Relaxed structures: Au2AgZn

Hydrostatic pressure was applied to Au2AgZn. The atoms and the lattice relaxed at each pressure.

Au2AgZn (P4/mmm), relaxed in PBEsol (our DFT code):
{"group": "P4/mmm", "cell": {"a": 2.973, "c": 7.264}, "sites": [["Ag", "1c", 0.5, 0.5, 0], ["Au", "2g", 0, 0, 0.2709], ["Zn", "1d", 0.5, 0.5, 0.5]]}

Au2AgZn (P4/mmm), relaxed in AM05 (VASP):
{"group": "P4/mmm", "cell": {"a": 2.978, "c": 7.217}, "sites": [["Ag", "1c", 0.5, 0.5, 0], ["Au", "2g", 0, 0, 0.2708], ["Zn", "1d", 0.5, 0.5, 0.5]]}

Au2AgZn (P4/mmm), relaxed in MS-B86bl (VASP):
{"group": "P4/mmm", "cell": {"a": 2.93, "c": 7.582}, "sites": [["Ag", "1c", 0.5, 0.5, 0], ["Au", "2g", 0, 0, 0.2698], ["Zn", "1d", 0.5, 0.5, 0.5]]}

Au2AgZn (P4/mmm), relaxed in HISS (our DFT code):
{"group": "P4/mmm", "cell": {"a": 3.022, "c": 7.284}, "sites": [["Ag", "1c", 0.5, 0.5, 0], ["Au", "2g", 0, 0, 0.2733], ["Zn", "1d", 0.5, 0.5, 0.5]]}

Au2AgZn (P4/mmm), relaxed in HSE06 (our DFT code):
{"group": "P4/mmm", "cell": {"a": 3.029, "c": 7.291}, "sites": [["Ag", "1c", 0.5, 0.5, 0], ["Au", "2g", 0, 0, 0.2724], ["Zn", "1d", 0.5, 0.5, 0.5]]}

Au2AgZn (P4/mmm), relaxed in BLYP (SIESTA):
{"group": "P4/mmm", "cell": {"a": 3.14, "c": 7.384}, "sites": [["Ag", "1c", 0.5, 0.5, 0], ["Au", "2g", 0, 0, 0.2751], ["Zn", "1d", 0.5, 0.5, 0.5]]}

Au2AgZn (P4/mmm), at 3 GPa, relaxed in r2SCAN (our DFT code) (doubtful: two programs disagree under PBEsol):
{"group": "P4/mmm", "cell": {"a": 2.994, "c": 7.206}, "sites": [["Ag", "1c", 0.5, 0.5, 0], ["Au", "2g", 0, 0, 0.2725], ["Zn", "1d", 0.5, 0.5, 0.5]]}

Au2AgZn (P4/mmm), at 3 GPa, relaxed in PBEsol (our DFT code) (doubtful: two programs disagree under PBEsol):
{"group": "P4/mmm", "cell": {"a": 2.949, "c": 7.237}, "sites": [["Ag", "1c", 0.5, 0.5, 0], ["Au", "2g", 0, 0, 0.2705], ["Zn", "1d", 0.5, 0.5, 0.5]]}

Au2AgZn (P4/mmm), at 3 GPa, relaxed in MS-B86bl (VASP) (doubtful: the cells may differ in a second way, such as a distortion that only some of them made, so their differences needn't come from the stated change):
{"group": "P4/mmm", "cell": {"a": 2.947, "c": 7.339}, "sites": [["Ag", "1c", 0.5, 0.5, 0], ["Au", "2g", 0, 0, 0.2705], ["Zn", "1d", 0.5, 0.5, 0.5]]}

Au2AgZn (P4/mmm), at 3 GPa, relaxed in r2SCAN+SOC (our DFT code):
{"group": "P4/mmm", "cell": {"a": 2.969, "c": 7.281}, "sites": [["Ag", "1c", 0.5, 0.5, 0], ["Au", "2g", 0, 0, 0.2722], ["Zn", "1d", 0.5, 0.5, 0.5]]}

Au2AgZn (P4/mmm), at 3 GPa, relaxed in HISS (our DFT code):
{"group": "P4/mmm", "cell": {"a": 3.0, "c": 7.222}, "sites": [["Ag", "1c", 0.5, 0.5, 0], ["Au", "2g", 0, 0, 0.2727], ["Zn", "1d", 0.5, 0.5, 0.5]]}

Au2AgZn (P4/mmm), at 3 GPa, relaxed in HSE06 (our DFT code):
{"group": "P4/mmm", "cell": {"a": 3.006, "c": 7.226}, "sites": [["Ag", "1c", 0.5, 0.5, 0], ["Au", "2g", 0, 0, 0.2719], ["Zn", "1d", 0.5, 0.5, 0.5]]}

Au2AgZn (P4/mmm), at 3 GPa, relaxed in BLYP (SIESTA):
{"group": "P4/mmm", "cell": {"a": 3.155, "c": 7.107}, "sites": [["Ag", "1c", 0.5, 0.5, 0], ["Au", "2g", 0, 0, 0.2738], ["Zn", "1d", 0.5, 0.5, 0.5]]}

Au2AgZn (P4/mmm), at 6 GPa, relaxed in r2SCAN (our DFT code) (doubtful: two programs disagree under PBEsol):
{"group": "P4/mmm", "cell": {"a": 2.972, "c": 7.171}, "sites": [["Ag", "1c", 0.5, 0.5, 0], ["Au", "2g", 0, 0, 0.2721], ["Zn", "1d", 0.5, 0.5, 0.5]]}

Au2AgZn (P4/mmm), at 6 GPa, relaxed in PBEsol (our DFT code) (doubtful: two programs disagree under PBEsol):
{"group": "P4/mmm", "cell": {"a": 2.929, "c": 7.207}, "sites": [["Ag", "1c", 0.5, 0.5, 0], ["Au", "2g", 0, 0, 0.2701], ["Zn", "1d", 0.5, 0.5, 0.5]]}

Au2AgZn (P4/mmm), at 6 GPa, relaxed in MS-B86bl (VASP):
{"group": "P4/mmm", "cell": {"a": 2.895, "c": 7.462}, "sites": [["Ag", "1c", 0.5, 0.5, 0], ["Au", "2g", 0, 0, 0.2691], ["Zn", "1d", 0.5, 0.5, 0.5]]}

Au2AgZn (P4/mmm), at 6 GPa, relaxed in r2SCAN+SOC (our DFT code):
{"group": "P4/mmm", "cell": {"a": 2.948, "c": 7.25}, "sites": [["Ag", "1c", 0.5, 0.5, 0], ["Au", "2g", 0, 0, 0.2718], ["Zn", "1d", 0.5, 0.5, 0.5]]}

Au2AgZn (P4/mmm), at 6 GPa, relaxed in HISS (our DFT code):
{"group": "P4/mmm", "cell": {"a": 2.981, "c": 7.165}, "sites": [["Ag", "1c", 0.5, 0.5, 0], ["Au", "2g", 0, 0, 0.2723], ["Zn", "1d", 0.5, 0.5, 0.5]]}

Au2AgZn (P4/mmm), at 6 GPa, relaxed in HSE06 (our DFT code):
{"group": "P4/mmm", "cell": {"a": 2.988, "c": 7.162}, "sites": [["Ag", "1c", 0.5, 0.5, 0], ["Au", "2g", 0, 0, 0.2715], ["Zn", "1d", 0.5, 0.5, 0.5]]}

Au2AgZn (P4/mmm), at 6 GPa, relaxed in BLYP (SIESTA):
{"group": "P4/mmm", "cell": {"a": 3.136, "c": 7.012}, "sites": [["Ag", "1c", 0.5, 0.5, 0], ["Au", "2g", 0, 0, 0.2732], ["Zn", "1d", 0.5, 0.5, 0.5]]}

Au2AgZn (P4/mmm), at 9 GPa, relaxed in r2SCAN (our DFT code) (doubtful: two programs disagree under PBEsol):
{"group": "P4/mmm", "cell": {"a": 2.953, "c": 7.136}, "sites": [["Ag", "1c", 0.5, 0.5, 0], ["Au", "2g", 0, 0, 0.2717], ["Zn", "1d", 0.5, 0.5, 0.5]]}

Au2AgZn (P4/mmm), at 9 GPa, relaxed in PBEsol (our DFT code) (doubtful: two programs disagree under PBEsol):
{"group": "P4/mmm", "cell": {"a": 2.912, "c": 7.176}, "sites": [["Ag", "1c", 0.5, 0.5, 0], ["Au", "2g", 0, 0, 0.2699], ["Zn", "1d", 0.5, 0.5, 0.5]]}

Au2AgZn (P4/mmm), at 9 GPa, relaxed in MS-B86bl (VASP):
{"group": "P4/mmm", "cell": {"a": 2.878, "c": 7.423}, "sites": [["Ag", "1c", 0.5, 0.5, 0], ["Au", "2g", 0, 0, 0.2688], ["Zn", "1d", 0.5, 0.5, 0.5]]}

Au2AgZn (P4/mmm), at 9 GPa, relaxed in r2SCAN+SOC (our DFT code):
{"group": "P4/mmm", "cell": {"a": 2.932, "c": 7.204}, "sites": [["Ag", "1c", 0.5, 0.5, 0], ["Au", "2g", 0, 0, 0.2715], ["Zn", "1d", 0.5, 0.5, 0.5]]}

Au2AgZn (P4/mmm), at 9 GPa, relaxed in HISS (our DFT code):
{"group": "P4/mmm", "cell": {"a": 2.963, "c": 7.12}, "sites": [["Ag", "1c", 0.5, 0.5, 0], ["Au", "2g", 0, 0, 0.2719], ["Zn", "1d", 0.5, 0.5, 0.5]]}

Au2AgZn (P4/mmm), at 9 GPa, relaxed in HSE06 (our DFT code):
{"group": "P4/mmm", "cell": {"a": 2.97, "c": 7.116}, "sites": [["Ag", "1c", 0.5, 0.5, 0], ["Au", "2g", 0, 0, 0.2712], ["Zn", "1d", 0.5, 0.5, 0.5]]}

Au2AgZn (P4/mmm), at 9 GPa, relaxed in BLYP (SIESTA) (doubtful: it relaxed to a cell whose proportions differ from the given one's by over 8%):
{"group": "P4/mmm", "cell": {"a": 3.116, "c": 6.957}, "sites": [["Ag", "1c", 0.5, 0.5, 0], ["Au", "2g", 0, 0, 0.2725], ["Zn", "1d", 0.5, 0.5, 0.5]]}

Au2AgZn (P4/mmm), at 12 GPa, relaxed in r2SCAN (our DFT code):
{"group": "P4/mmm", "cell": {"a": 2.936, "c": 7.104}, "sites": [["Ag", "1c", 0.5, 0.5, 0], ["Au", "2g", 0, 0, 0.2714], ["Zn", "1d", 0.5, 0.5, 0.5]]}

Au2AgZn (P4/mmm), at 12 GPa, relaxed in PBEsol (our DFT code):
{"group": "P4/mmm", "cell": {"a": 2.897, "c": 7.143}, "sites": [["Ag", "1c", 0.5, 0.5, 0], ["Au", "2g", 0, 0, 0.2697], ["Zn", "1d", 0.5, 0.5, 0.5]]}

Au2AgZn (P4/mmm), at 12 GPa, relaxed in AM05 (VASP) (doubtful: the cells may differ in a second way, such as a distortion that only some of them made, so their differences needn't come from the stated change):
{"group": "P4/mmm", "cell": {"a": 2.849, "c": 7.356}, "sites": [["Ag", "1c", 0.5, 0.5, 0], ["Au", "2g", 0, 0, 0.2679], ["Zn", "1d", 0.5, 0.5, 0.5]]}

Au2AgZn (P4/mmm), at 12 GPa, relaxed in MS-B86bl (VASP):
{"group": "P4/mmm", "cell": {"a": 2.859, "c": 7.398}, "sites": [["Ag", "1c", 0.5, 0.5, 0], ["Au", "2g", 0, 0, 0.2684], ["Zn", "1d", 0.5, 0.5, 0.5]]}

Au2AgZn (P4/mmm), at 12 GPa, relaxed in r2SCAN+SOC (our DFT code):
{"group": "P4/mmm", "cell": {"a": 2.915, "c": 7.171}, "sites": [["Ag", "1c", 0.5, 0.5, 0], ["Au", "2g", 0, 0, 0.2712], ["Zn", "1d", 0.5, 0.5, 0.5]]}

Au2AgZn (P4/mmm), at 12 GPa, relaxed in HISS (our DFT code):
{"group": "P4/mmm", "cell": {"a": 2.947, "c": 7.08}, "sites": [["Ag", "1c", 0.5, 0.5, 0], ["Au", "2g", 0, 0, 0.2717], ["Zn", "1d", 0.5, 0.5, 0.5]]}

Au2AgZn (P4/mmm), at 12 GPa, relaxed in HSE06 (our DFT code):
{"group": "P4/mmm", "cell": {"a": 2.953, "c": 7.076}, "sites": [["Ag", "1c", 0.5, 0.5, 0], ["Au", "2g", 0, 0, 0.2709], ["Zn", "1d", 0.5, 0.5, 0.5]]}

Au2AgZn (P4/mmm), at 12 GPa, relaxed in BLYP (SIESTA) (doubtful: it relaxed to a cell whose proportions differ from the given one's by over 8%):
{"group": "P4/mmm", "cell": {"a": 3.103, "c": 6.885}, "sites": [["Ag", "1c", 0.5, 0.5, 0], ["Au", "2g", 0, 0, 0.2717], ["Zn", "1d", 0.5, 0.5, 0.5]]}
